Relaxed structures from a DFT study of interstitial W in BN (F-43m)

They can include metastable forms and reference structures, such as a clean host or a free molecule. Learned potentials proposed many of the starting structures, and made any amorphous part.

A periodic cell (B64N64W, charge -1, net moment 1 μB), relaxed in DD-RSH-CAM:
129
Lattice="-7.2194 0 7.2194 0 7.2194 7.2194 -7.2194 7.2194 0" pbc="T T T"
B -0.018 1.806 1.8
B -1.828 3.61 1.819
B -7.185 5.428 1.769
N -6.157 6.278 2.455
N -8.237 8.196 2.59
N -2.741 2.727 2.71
N -4.456 4.476 2.655
B -5.168 5.567 3.258
B -5.433 1.825 3.611
B -1.835 1.83 3.623
B -3.618 3.614 3.611
B -7.256 3.6 3.671
B -7.829 7.476 3.741
N -8.468 6.405 4.419
N -4.348 6.415 4.42
N -4.531 2.723 4.514
N -2.713 4.526 4.503
W -6.425 6.339 4.489
N -10.015 8.17 4.518
N -8.127 9.959 4.503
N -6.106 8.379 4.566
N -6.463 4.304 4.734
B -5.15 7.564 5.279
B -5.424 0.015 5.413
B -3.644 1.832 5.408
B -1.805 3.626 5.407
B -3.596 5.437 5.399
B -9.118 7.249 5.42
B -7.201 9.048 5.393
B -5.425 3.571 5.45
B -7.169 5.06 5.785
N -4.515 4.526 6.309
N -9.964 6.326 6.331
N -2.71 6.331 6.31
N -11.745 8.139 6.314
N -8.117 8.108 6.305
N -9.927 9.941 6.306
N -6.319 9.959 6.327
N -8.127 11.746 6.308
N -6.328 2.667 6.364
N -8.264 4.428 6.412
N -4.451 8.177 6.366
N -6.455 6.104 6.535
B -7.228 0.011 7.219
B -5.424 1.806 7.228
B -3.605 3.627 7.208
B -12.632 5.428 7.206
B -9.077 5.414 7.247
B -1.805 5.426 7.215
B -10.829 7.235 7.202
B -7.257 7.167 7.244
B -3.615 7.225 7.225
B -9.01 9.031 7.204
B -5.43 9.045 7.226
B -1.827 9.022 7.223
B -7.214 10.839 7.21
B -3.633 10.837 7.221
B -7.249 3.554 7.284
B -5.421 5.385 7.27
N -8.151 2.693 8.141
N -9.948 4.511 8.125
N -11.699 6.343 8.069
N -8.164 6.313 8.148
N -4.527 6.322 8.116
N -13.542 8.145 8.102
N -9.916 8.144 8.101
N -6.328 8.119 8.109
N -2.74 8.128 8.105
N -11.727 9.945 8.109
N -8.118 9.943 8.111
N -4.531 9.933 8.122
N -9.927 11.747 8.112
N -6.319 11.723 8.091
N -8.13 13.547 8.108
N -6.327 4.47 8.17
B -12.61 7.269 8.945
B -5.424 3.608 9.032
B -10.801 5.43 8.979
B -7.237 5.408 9.035
B -3.636 5.429 9.005
B -9.021 7.235 9.011
B -5.432 7.227 9.014
B -1.852 7.229 8.979
B -7.223 9.039 9.018
B -3.635 9.034 9.026
B -10.81 9.058 8.996
B -5.428 10.83 9.012
B -9.009 10.856 9.021
N -8.138 4.516 9.929
N -9.9 6.342 9.891
N -6.331 6.324 9.922
N -8.121 8.139 9.915
N -4.544 8.136 9.918
N -11.699 8.173 9.879
N -13.543 9.943 9.911
N -6.33 9.947 9.935
N -9.913 9.956 9.91
N -11.741 11.743 9.916
N -8.113 11.763 9.939
N -9.992 13.545 9.878
B -7.229 3.62 10.827
B -9.027 5.428 10.82
B -5.423 5.423 10.822
B -7.228 7.234 10.822
B -3.65 7.241 10.82
B -10.756 7.291 10.762
B -9.021 9.046 10.821
B -12.588 9.113 10.781
B -10.823 10.861 10.821
B -9.116 12.638 10.798
N -8.128 6.33 11.724
N -6.332 8.133 11.73
N -9.901 8.164 11.711
N -8.164 9.909 11.739
N -11.69 9.992 11.711
N -13.542 11.745 11.724
N -9.956 11.733 11.725
N -11.751 13.547 11.725
B -7.226 5.425 12.63
B -9.028 7.236 12.627
B -7.237 9.023 12.648
B -10.799 9.079 12.625
B -12.631 10.849 12.628
B -9.074 10.815 12.641
B -10.844 12.645 12.632
N -8.137 8.124 13.537
N -9.946 9.934 13.541
N -11.74 11.744 13.529
N -13.544 13.549 13.528

A periodic cell (B64N64W, charge -2), relaxed in DD-RSH-CAM:
129
Lattice="-7.2194 0 7.2194 0 7.2194 7.2194 -7.2194 7.2194 0" pbc="T T T"
B -3.533 3.587 0.069
B -3.609 1.827 1.785
B -5.417 3.626 1.794
B -7.205 5.409 1.805
B -9.005 7.216 1.804
N -2.705 2.709 2.701
N -4.509 4.518 2.701
N -6.308 6.308 2.701
N -8.11 8.119 2.701
B -3.595 0.059 3.573
B -1.816 1.796 3.608
B -7.219 3.614 3.613
B -3.612 3.617 3.598
B -0.066 3.58 3.608
B -5.41 5.415 3.598
B -7.205 7.215 3.604
B -5.417 8.948 3.602
B -8.995 5.436 3.66
N -4.515 2.713 4.505
N -6.312 4.516 4.514
N -2.718 4.514 4.507
N -8.09 6.347 4.518
N -4.51 6.318 4.511
N -9.922 8.134 4.505
N -6.331 8.099 4.506
N -8.172 9.889 4.505
B -7.209 1.801 5.416
B -3.618 1.797 5.415
B -5.412 3.61 5.415
B -1.836 3.606 5.423
B -7.205 5.423 5.425
B -3.61 5.42 5.414
B -0.089 5.431 5.398
B -5.413 7.225 5.412
B -1.793 7.21 5.417
B -9.002 7.253 5.425
B -7.249 8.996 5.413
B -3.583 8.952 5.44
B -8.947 3.593 5.463
B -6.029 11.078 5.745
B -10.479 5.334 5.758
N -6.305 2.705 6.317
N -4.515 4.519 6.317
N -6.313 6.33 6.314
N -2.713 6.324 6.318
N -11.732 8.115 6.304
N -8.129 8.129 6.319
N -4.509 8.116 6.325
N -9.948 9.925 6.319
N -8.214 11.74 6.345
N -8.064 4.509 6.359
N -9.834 6.429 6.39
N -6.427 9.83 6.365
B -5.656 12.238 6.854
B -8.993 1.789 7.225
B -7.201 3.611 7.23
B -3.616 3.613 7.228
B -5.416 5.436 7.212
B -1.827 5.413 7.231
B -14.399 7.193 7.205
B -7.222 7.239 7.216
B -3.609 7.24 7.208
B -12.627 9.009 7.215
B -9.038 9.034 7.231
B -5.423 9.044 7.204
B -8.972 5.427 7.275
B -10.835 7.221 7.268
B -7.269 10.823 7.254
N -8.096 2.697 8.129
N -6.34 4.525 8.096
N -8.113 6.338 8.13
N -4.508 6.374 8.073
N -13.516 8.108 8.112
N -9.915 8.146 8.122
N -2.692 8.124 8.118
N -6.327 8.155 8.102
N -11.732 9.934 8.124
N -8.163 9.931 8.143
N -4.507 9.933 8.115
N -9.935 11.741 8.126
N -8.111 13.53 8.117
N -9.853 4.504 8.18
N -11.638 6.388 8.191
N -6.355 11.694 8.152
B -8.999 3.614 9.043
B -5.439 3.666 8.998
B -7.246 5.428 9.011
B -10.825 5.45 9.01
B -3.6 5.46 8.978
B -12.58 7.181 8.993
B -9.03 7.232 9.031
B -5.428 7.29 8.968
B -14.412 9.015 9.023
B -10.835 8.986 9.001
B -7.231 9.048 9.023
B -9.03 10.843 9.035
N -11.853 11.946 9.697
N -6.424 6.41 9.847
N -8.129 4.511 9.919
N -9.905 6.32 9.942
N -11.735 8.093 9.909
N -8.122 8.136 9.924
N -4.508 8.18 9.877
N -13.526 9.93 9.932
N -9.868 9.857 9.882
N -6.321 9.939 9.923
N -8.13 11.735 9.945
N -9.911 13.549 9.926
B -5.337 5.754 10.495
B -9.028 5.423 10.825
B -10.816 7.21 10.825
B -7.253 7.25 10.823
B -8.986 8.986 10.845
B -5.42 9.043 10.814
B -10.781 10.357 10.815
N -11.818 13.737 11.528
N -8.158 6.338 11.717
N -9.885 8.083 11.747
N -6.341 8.153 11.716
N -11.639 9.625 11.663
N -8.099 9.915 11.738
W -11.76 11.676 11.74
N -13.839 11.65 11.786
N -9.702 11.821 11.926
B -5.431 7.231 12.582
N -8.099 8.108 13.539
N -13.554 13.531 13.466
N -9.88 9.895 13.554
N -11.42 11.82 13.763

A periodic cell (B64N64W, charge -4), relaxed in DD-RSH-CAM:
129
Lattice="-7.2194 0 7.2194 0 7.2194 7.2194 -7.2194 7.2194 0" pbc="T T T"
B -3.53 3.592 0.077
B -9.008 7.213 1.798
N -2.703 2.707 2.7
N -4.51 4.518 2.701
N -6.311 6.304 2.696
N -8.11 8.118 2.694
B -3.597 0.053 3.567
B -1.813 1.794 3.606
B -3.613 3.617 3.595
B -0.057 3.579 3.599
B -5.413 5.416 3.599
B -7.204 7.212 3.604
B -5.427 8.951 3.591
B -9.001 5.449 3.669
N -4.514 2.713 4.501
N -6.31 4.519 4.512
N -2.717 4.512 4.501
N -4.513 6.313 4.507
N -8.081 6.356 4.517
N -9.92 8.134 4.501
N -6.34 8.089 4.499
N -8.169 9.887 4.499
B -3.618 1.795 5.411
B -8.977 3.605 5.442
B -5.416 3.61 5.412
B -1.834 3.604 5.418
B -7.206 5.423 5.429
B -3.61 5.421 5.409
B -0.079 5.427 5.382
B -5.414 7.223 5.412
B -8.999 7.254 5.43
B -7.243 8.992 5.411
B -3.611 8.964 5.423
B -6.011 11.078 5.736
B -10.494 5.367 5.766
N -6.307 2.705 6.312
N -4.514 4.518 6.307
N -6.309 6.326 6.312
N -2.712 6.317 6.317
N -11.734 8.116 6.296
N -8.123 8.128 6.316
N -4.522 8.105 6.339
N -9.947 9.924 6.311
N -8.208 11.737 6.334
N -8.066 4.522 6.369
N -9.834 6.446 6.406
N -6.423 9.829 6.36
B -5.649 12.232 6.843
B -9.001 1.796 7.22
B -5.409 1.796 7.205
B -7.2 3.618 7.227
B -3.618 3.611 7.221
B -5.412 5.43 7.212
B -1.828 5.408 7.22
B -7.215 7.233 7.22
B -3.614 7.233 7.206
B -9.035 9.03 7.234
B -5.423 9.03 7.203
B -8.962 5.431 7.276
B -10.822 7.232 7.276
B -7.272 10.808 7.253
N -8.096 2.699 8.125
N -6.329 4.52 8.097
N -8.102 6.325 8.12
N -4.504 6.361 8.073
N -13.518 8.106 8.103
N -9.914 8.142 8.109
N -6.312 8.148 8.09
N -2.693 8.121 8.116
N -11.744 9.928 8.098
N -8.16 9.926 8.131
N -4.509 9.932 8.12
N -9.931 11.745 8.104
N -6.36 11.69 8.148
N -8.112 13.528 8.111
N -9.85 4.51 8.188
N -11.634 6.393 8.194
B -8.996 3.618 9.041
B -5.415 3.655 8.999
B -7.232 5.428 9.007
B -3.597 5.438 8.975
B -10.815 5.461 9.015
B -12.574 7.186 8.994
B -8.995 7.258 9.044
B -5.428 7.275 8.967
B -14.411 9.018 9.012
B -10.824 9.005 8.987
B -7.254 9.01 9.036
B -3.612 9.043 9.002
B -9.058 10.815 9.027
B -5.426 10.839 9.015
B -7.214 12.618 9.025
N -11.816 11.907 9.703
N -6.392 6.382 9.845
N -9.927 9.869 9.774
N -8.125 4.51 9.917
N -9.9 6.325 9.942
N -11.738 8.093 9.903
N -8.07 8.085 9.856
N -4.507 8.177 9.875
N -13.532 9.924 9.917
N -6.325 9.936 9.922
N -8.143 11.729 9.948
N -9.907 13.553 9.919
B -5.306 5.721 10.498
B -9.023 5.433 10.82
B -10.807 7.221 10.828
B -7.265 7.264 10.779
B -5.43 9.041 10.808
B -7.227 10.827 10.835
B -10.569 10.214 11.029
B -9.284 9.304 11.125
N -11.805 13.727 11.527
N -8.154 6.337 11.709
N -6.34 8.153 11.705
N -11.712 9.609 11.667
W -11.728 11.647 11.736
N -9.922 8.05 11.785
N -8.068 9.957 11.777
N -13.827 11.641 11.777
N -9.695 11.914 11.959
B -9.019 7.208 12.621
B -5.43 7.228 12.566
B -7.211 9.027 12.62
N -8.102 8.11 13.533
N -13.552 13.53 13.458
N -9.89 9.903 13.582
N -11.414 11.825 13.774
B -14.401 14.413 14.414

A periodic cell (B64N64W, charge +6), relaxed in DD-RSH-CAM:
129
Lattice="-7.2194 0 7.2194 0 7.2194 7.2194 -7.2194 7.2194 0" pbc="T T T"
B -1.792 1.79 0.017
B -3.555 3.56 0.049
B -5.43 5.432 0.042
B -7.23 7.234 0.032
B -3.587 1.811 1.8
B -5.407 3.617 1.818
B -1.858 3.551 1.754
B -7.207 5.422 1.815
B -3.635 5.407 1.804
B -8.999 7.227 1.798
B -5.421 7.213 1.811
B -7.229 8.992 1.791
N -2.698 2.708 2.704
N -4.508 4.51 2.706
N -6.31 6.316 2.707
N -8.114 8.118 2.703
B -3.513 0.102 3.581
B -5.395 1.842 3.611
B -7.201 3.622 3.613
B -3.627 3.601 3.607
B -8.978 5.438 3.586
B -5.415 5.413 3.612
B -1.995 5.414 3.615
B -7.207 7.21 3.604
B -3.635 7.221 3.618
B -9.02 9.006 3.605
B -5.429 8.982 3.593
B -7.31 10.644 3.59
N -4.501 2.707 4.513
N -6.308 4.511 4.511
N -2.723 4.503 4.52
N -8.111 6.316 4.51
N -4.508 6.317 4.513
N -9.886 8.148 4.515
N -6.306 8.119 4.511
N -8.147 9.88 4.522
B -7.22 1.835 5.438
B -8.98 3.578 5.447
B -5.409 3.614 5.411
B -7.201 5.412 5.403
B -3.627 5.418 5.424
B -8.979 7.232 5.413
B -5.407 7.207 5.409
B -10.814 9.042 5.423
B -7.211 8.984 5.419
B -9.04 10.812 5.433
B -5.427 0.104 5.498
B -10.673 5.414 5.549
B -1.86 7.272 5.478
B -3.555 8.976 5.467
B -5.257 10.602 5.641
B -7.311 12.652 5.597
N -6.313 2.706 6.317
N -8.117 4.506 6.312
N -4.501 4.509 6.315
N -6.303 6.313 6.312
N -2.699 6.319 6.316
N -11.722 8.148 6.349
N -8.096 8.115 6.326
N -4.497 8.12 6.319
N -9.914 9.922 6.321
N -6.304 9.9 6.342
N -9.877 6.33 6.355
N -8.148 11.721 6.362
B -7.219 3.588 7.19
B -8.993 5.4 7.228
B -5.394 5.413 7.183
B -10.821 7.232 7.249
B -7.191 7.213 7.206
B -3.588 7.226 7.216
B -12.631 9.022 7.222
B -9.005 9.019 7.225
B -10.813 10.821 7.202
B -9.02 12.638 7.238
B -5.384 8.989 7.256
B -7.212 10.826 7.26
N -8.119 2.706 8.122
N -9.921 4.507 8.12
N -6.302 4.491 8.088
N -11.729 6.314 8.118
N -8.097 6.308 8.121
N -4.494 6.316 8.113
N -13.536 8.12 8.121
N -9.904 8.11 8.132
N -6.293 8.099 8.143
N -2.696 8.121 8.122
N -11.721 9.893 8.095
N -8.097 9.916 8.127
N -4.497 9.924 8.122
N -9.887 11.727 8.095
N -6.306 11.732 8.123
N -8.114 13.539 8.124
B -5.426 3.526 8.921
B -7.214 5.369 8.862
B -3.514 5.442 8.923
B -9.015 7.214 9.029
B -5.317 7.276 8.968
B -10.821 8.994 9.011
B -7.191 9.038 9.03
B -8.98 10.832 9.011
N -11.602 11.616 9.675
N -8.117 4.519 9.929
N -9.945 6.321 9.921
N -11.728 8.123 9.928
N -8.098 8.12 9.934
N -4.495 8.129 9.926
N -13.533 9.917 9.923
N -9.878 9.887 9.911
N -6.303 9.93 9.928
N -8.111 11.732 9.926
N -9.915 13.538 9.923
N -6.313 6.235 10.003
B -7.318 5.444 10.792
B -8.993 9.016 10.845
B -10.671 10.692 10.831
B -7.219 7.38 10.878
W -12.243 12.29 11.177
N -8.118 6.313 11.722
N -9.921 8.123 11.735
N -8.117 9.93 11.735
N -11.739 9.951 11.714
N -9.934 11.745 11.714
N -6.304 8.154 11.75
N -13.86 11.691 11.771
N -11.597 13.79 11.848
N -8.119 8.121 13.537
N -9.913 9.919 13.543
N -11.74 11.748 13.51
N -13.533 13.537 13.542

A periodic cell (B64N64W, charge -3, net moment 1 μB), relaxed in DD-RSH-CAM:
129
Lattice="-7.2194 0 7.2194 0 7.2194 7.2194 -7.2194 7.2194 0" pbc="T T T"
B -3.531 3.588 0.067
B -3.611 1.827 1.783
B -7.209 5.407 1.805
B -9.007 7.219 1.8
N -2.705 2.71 2.701
N -4.511 4.518 2.7
N -6.31 6.307 2.699
N -8.111 8.121 2.698
B -3.597 0.057 3.571
B -1.816 1.796 3.608
B -7.222 3.615 3.613
B -3.614 3.618 3.597
B -0.061 3.578 3.605
B -5.414 5.417 3.599
B -7.205 7.215 3.605
B -5.423 8.95 3.597
B -9 5.452 3.663
N -4.516 2.713 4.504
N -6.313 4.519 4.513
N -2.719 4.513 4.505
N -4.514 6.315 4.51
N -8.085 6.356 4.517
N -9.923 8.136 4.504
N -6.337 8.093 4.503
N -8.172 9.887 4.504
B -7.211 1.809 5.408
B -3.618 1.797 5.415
B -8.976 3.594 5.434
B -5.416 3.612 5.414
B -1.836 3.604 5.422
B -7.208 5.426 5.426
B -3.613 5.421 5.413
B -0.082 5.425 5.395
B -5.416 7.224 5.413
B -1.799 7.206 5.41
B -9.003 7.254 5.428
B -7.246 8.994 5.411
B -3.594 8.963 5.426
B -6.014 11.077 5.74
B -10.494 5.358 5.758
N -6.307 2.708 6.315
N -4.517 4.52 6.316
N -6.316 6.33 6.317
N -2.714 6.321 6.318
N -11.733 8.117 6.302
N -8.128 8.13 6.319
N -4.513 8.107 6.332
N -9.948 9.925 6.318
N -8.212 11.737 6.342
N -8.067 4.514 6.358
N -9.835 6.439 6.402
N -6.424 9.829 6.363
B -5.652 12.234 6.847
B -8.998 1.794 7.221
B -7.204 3.616 7.228
B -3.618 3.613 7.228
B -5.418 5.436 7.215
B -1.828 5.411 7.228
B -7.222 7.239 7.219
B -3.613 7.237 7.208
B -12.629 9.013 7.213
B -9.038 9.032 7.234
B -5.423 9.039 7.203
B -8.972 5.429 7.274
B -10.831 7.226 7.274
B -7.266 10.819 7.251
N -8.098 2.7 8.126
N -6.338 4.525 8.098
N -8.11 6.338 8.133
N -4.508 6.371 8.075
N -13.518 8.109 8.108
N -9.917 8.142 8.119
N -2.695 8.124 8.116
N -6.328 8.154 8.104
N -11.738 9.935 8.116
N -8.161 9.93 8.139
N -4.507 9.933 8.115
N -9.935 11.744 8.118
N -8.111 13.531 8.113
N -9.852 4.506 8.183
N -11.639 6.389 8.192
N -6.356 11.694 8.15
B -8.999 3.616 9.042
B -5.426 3.664 9.006
B -7.241 5.428 9.013
B -10.823 5.453 9.009
B -3.602 5.451 8.979
B -12.579 7.184 8.994
B -9.027 7.238 9.035
B -5.429 7.284 8.971
B -14.413 9.019 9.018
B -10.831 9.003 8.998
B -7.238 9.043 9.027
B -9.044 10.832 9.034
B -5.42 10.844 9.012
N -11.838 11.935 9.699
N -9.878 9.845 9.833
N -8.128 4.511 9.92
N -9.906 6.319 9.94
N -6.417 6.406 9.85
N -11.738 8.091 9.906
N -8.123 8.134 9.928
N -4.509 8.181 9.876
N -13.531 9.928 9.926
N -6.323 9.94 9.921
N -8.136 11.737 9.945
N -9.909 13.558 9.92
B -5.323 5.743 10.499
B -9.027 5.424 10.823
B -10.816 7.21 10.827
B -7.254 7.25 10.819
B -5.424 9.044 10.812
B -9.027 9.031 10.856
B -10.625 10.26 10.975
N -11.813 13.736 11.526
N -8.155 6.334 11.716
N -9.896 8.063 11.75
N -6.34 8.153 11.713
N -11.681 9.606 11.669
N -8.089 9.926 11.736
W -11.734 11.653 11.73
N -13.836 11.641 11.784
N -9.697 11.889 11.941
B -5.429 7.228 12.578
N -8.103 8.111 13.533
N -13.553 13.532 13.464
N -9.886 9.897 13.56
N -11.418 11.823 13.767
B -14.401 14.416 14.419

A periodic cell (B64N64W, charge +3, net moment 1 μB), relaxed in r2SCAN with forces of up to 0.28 eV/Å left:
129
Lattice="-7.2194 0 7.2194 0 7.2194 7.2194 -7.2194 7.2194 0" pbc="T T T"
B -1.825 3.602 1.794
B -5.424 7.198 1.795
B -7.25 8.992 1.812
N -2.687 2.699 2.669
N -4.519 4.506 2.699
N -6.325 6.337 2.67
N -8.136 8.108 2.7
B -3.547 3.598 3.543
B -5.428 5.475 3.543
B -0.011 3.608 3.613
B -7.233 7.222 3.597
B -9.02 9.01 3.597
B -5.415 9.012 3.613
N -4.309 2.524 4.334
N -6.498 4.71 4.337
N -2.697 4.511 4.492
N -8.162 6.34 4.506
N -4.515 6.326 4.492
N -9.904 8.081 4.505
N -6.323 8.12 4.496
N -8.124 9.921 4.496
W -5.537 3.48 5.338
B -1.776 3.614 5.388
B -7.288 5.475 5.386
B -3.533 5.491 5.363
B -9.033 7.21 5.408
B -5.41 7.248 5.387
B -1.821 7.202 5.389
B -10.766 8.954 5.388
B -7.219 9.025 5.408
B -5.419 10.824 5.408
N -8.134 4.494 6.303
N -9.935 6.31 6.31
N -6.325 6.343 6.294
N -2.69 6.334 6.298
N -11.751 8.11 6.303
N -8.125 8.118 6.308
N -4.515 8.124 6.301
N -9.9 9.919 6.296
N -6.321 9.923 6.304
N -8.119 11.728 6.301
N -4.35 4.67 6.397
N -6.595 2.429 6.476
B -7.372 3.517 7.238
B -9.045 5.409 7.216
B -1.778 5.424 7.2
B -5.388 5.634 7.21
B -10.835 7.199 7.216
B -7.234 7.243 7.22
B -3.599 7.246 7.2
B -12.728 8.871 7.239
B -9 9.009 7.22
B -5.419 9.03 7.208
B -1.85 8.995 7.211
B -7.214 10.824 7.209
B -3.621 10.824 7.208
B -10.611 10.855 7.21
B -5.419 12.622 7.208
B -7.248 14.393 7.212
B -5.193 3.831 7.287
N -8.187 2.678 8.149
N -9.936 4.507 8.109
N -6.305 4.452 8.086
N -11.737 6.308 8.11
N -8.121 6.309 8.106
N -4.51 6.354 8.13
N -13.565 8.056 8.149
N -9.934 8.122 8.107
N -6.324 8.125 8.113
N -2.722 8.11 8.11
N -11.789 9.937 8.084
N -8.118 9.92 8.114
N -4.518 9.922 8.11
N -9.889 11.733 8.131
N -6.322 11.726 8.111
N -8.134 13.522 8.111
B -10.832 5.412 9.008
B -7.26 5.454 9.049
B -9.028 7.214 9.018
B -5.426 7.23 9.017
B -1.816 7.207 9.014
B -7.224 9.019 9.016
B -3.613 9.017 8.999
B -9.014 10.818 9.017
B -5.416 10.828 9.008
B -10.828 12.634 9.027
B -7.226 12.63 9
B -10.789 8.982 9.051
B -12.656 10.806 9.158
N -8.117 4.508 9.901
N -9.929 6.315 9.907
N -6.322 6.307 9.906
N -11.737 8.125 9.902
N -8.127 8.116 9.911
N -4.513 8.084 9.886
N -13.556 9.906 9.932
N -9.936 9.921 9.906
N -6.314 9.931 9.925
N -11.738 11.724 9.925
N -8.16 11.73 9.886
N -9.94 13.523 9.913
B -9.018 5.42 10.807
B -5.426 5.412 10.835
B -10.823 7.224 10.807
B -7.234 7.208 10.812
B -5.394 8.949 10.755
B -9.035 9.008 10.812
B -10.83 10.816 10.835
B -7.293 10.85 10.755
B -9.048 12.631 10.819
B -10.831 14.415 10.819
N -8.125 6.308 11.708
N -9.936 8.118 11.707
N -6.323 8.102 11.715
N -11.738 9.92 11.718
N -8.141 9.92 11.714
N -13.542 11.725 11.718
N -9.937 11.723 11.719
N -11.74 13.526 11.719
B -7.22 5.407 12.619
B -5.427 7.191 12.619
B -7.337 8.906 12.62
B -10.836 9.023 12.618
B -9.051 10.816 12.619
B -10.84 12.622 12.631
N -8.192 8.052 13.525
N -9.939 9.916 13.523
N -11.739 11.724 13.524
N -13.547 13.523 13.523

A periodic cell (B64N64W, charge -1, net moment 1 μB), relaxed in r2SCAN with forces of up to 0.14 eV/Å left:
129
Lattice="-7.2194 0 7.2194 0 7.2194 7.2194 -7.2194 7.2194 0" pbc="T T T"
B -0.017 1.813 1.806
B -1.827 3.607 1.808
B -7.202 5.436 1.78
N -6.107 6.261 2.444
N -8.235 8.245 2.634
N -2.739 2.724 2.701
N -4.451 4.46 2.651
B -5.154 5.544 3.266
B -7.833 7.084 3.341
B -1.851 1.853 3.602
B -3.614 3.605 3.606
N -8.474 6.407 4.42
N -4.345 6.407 4.417
N -4.526 2.712 4.506
N -2.71 4.519 4.497
W -6.43 6.341 4.488
N -9.992 8.171 4.503
N -6.158 8.376 4.548
N -8.13 9.94 4.501
N -6.456 4.289 4.721
B -5.167 7.574 5.268
B -3.635 1.825 5.401
B -5.42 3.559 5.443
B -1.806 3.616 5.404
B -3.597 5.431 5.395
B -9.114 7.25 5.412
B -7.188 9.061 5.401
B -7.171 5.045 5.769
N -4.514 4.52 6.301
N -9.956 6.323 6.315
N -2.712 6.325 6.303
N -11.741 8.131 6.304
N -8.111 8.108 6.283
N -9.926 9.936 6.3
N -6.319 9.957 6.324
N -8.126 11.739 6.301
N -6.328 2.658 6.358
N -8.265 4.418 6.401
N -4.456 8.173 6.356
N -6.458 6.096 6.527
B -5.424 1.799 7.222
B -3.605 3.621 7.203
B -9.073 5.409 7.234
B -1.805 5.423 7.204
B -10.822 7.229 7.188
B -7.253 7.162 7.229
B -3.617 7.218 7.218
B -9.009 9.028 7.194
B -5.429 9.038 7.22
B -1.829 9.011 7.222
B -7.214 10.838 7.209
B -3.632 10.828 7.214
B -7.249 3.547 7.276
B -5.421 5.38 7.259
N -8.151 2.689 8.135
N -9.946 4.506 8.115
N -11.69 6.336 8.055
N -8.163 6.309 8.137
N -4.53 6.315 8.106
N -13.544 8.138 8.104
N -9.913 8.137 8.091
N -6.329 8.113 8.1
N -2.74 8.118 8.103
N -11.727 9.939 8.102
N -8.118 9.935 8.104
N -4.531 9.926 8.115
N -9.927 11.741 8.106
N -6.319 11.72 8.089
N -8.127 13.543 8.087
N -6.327 4.465 8.161
B -12.59 7.27 8.936
B -5.423 3.603 9.024
B -10.798 5.424 8.97
B -7.236 5.402 9.026
B -3.645 5.421 8.998
B -9.02 7.229 9.002
B -5.432 7.219 9.005
B -1.83 7.203 9.006
B -7.223 9.032 9.01
B -3.633 9.023 9.016
B -10.81 9.053 8.99
B -9.011 10.845 9.017
B -5.43 10.823 9.005
N -8.138 4.511 9.923
N -9.9 6.335 9.884
N -6.332 6.317 9.914
N -8.121 8.132 9.908
N -4.543 8.13 9.911
N -11.699 8.169 9.874
N -13.542 9.947 9.901
N -9.916 9.946 9.904
N -6.328 9.938 9.927
N -11.745 11.734 9.909
N -8.119 11.742 9.938
N -10.017 13.528 9.877
B -7.227 3.611 10.819
B -9.027 5.423 10.813
B -5.424 5.417 10.815
B -7.227 7.227 10.815
B -3.649 7.229 10.808
B -10.756 7.287 10.759
B -9.021 9.038 10.814
B -5.432 9.035 10.822
B -12.61 9.105 10.778
B -10.83 10.846 10.813
B -9.123 12.624 10.8
B -7.258 10.806 10.88
N -8.128 6.324 11.717
N -6.331 8.126 11.723
N -9.9 8.157 11.707
N -8.165 9.899 11.735
N -11.699 9.978 11.706
N -13.544 11.738 11.718
N -9.965 11.715 11.723
N -11.75 13.541 11.72
B -7.226 5.42 12.624
B -9.028 7.23 12.622
B -5.423 7.227 12.626
B -7.237 9.014 12.642
B -10.801 9.07 12.619
B -12.631 10.843 12.622
B -9.078 10.803 12.635
B -10.844 12.637 12.624
N -8.138 8.119 13.532
N -9.948 9.923 13.538
N -11.74 11.737 13.524
N -13.542 13.543 13.522
B -7.229 7.223 14.429
B -12.631 12.64 14.419
